Relaxed structures: Cu4InGa3O8

In Cu4InGa3O8, every In atom was replaced by Al or Sc. Each began in the structure of Cu4InGa3O8, and the atoms and the lattice relaxed within its symmetry.

Cu4AlGa3O8 (P-3m1), relaxed in PBEsol (VASP):
{"group": "P-3m1", "cell": {"a": 2.943, "c": 22.802}, "sites": [["Al", "1a", 0, 0, 0], ["Cu", "2d", "1/3", "2/3", 0.3741], ["Cu", "2d", "1/3", "2/3", 0.8776], ["Ga", "1b", 0, 0, 0.5], ["Ga", "2c", 0, 0, 0.2483], ["O", "2d", "1/3", "2/3", 0.2931], ["O", "2d", "1/3", "2/3", 0.4551], ["O", "2d", "1/3", "2/3", 0.7966], ["O", "2d", "1/3", "2/3", 0.9588]]}

Cu4ScGa3O8 (P-3m1), relaxed in PBEsol (VASP):
{"group": "P-3m1", "cell": {"a": 3.032, "c": 22.832}, "sites": [["Cu", "2d", "1/3", "2/3", 0.3759], ["Cu", "2d", "1/3", "2/3", 0.8723], ["Ga", "1b", 0, 0, 0.5], ["Ga", "2c", 0, 0, 0.2518], ["O", "2d", "1/3", "2/3", 0.2952], ["O", "2d", "1/3", "2/3", 0.4566], ["O", "2d", "1/3", "2/3", 0.7916], ["O", "2d", "1/3", "2/3", 0.9521], ["Sc", "1a", 0, 0, 0]]}
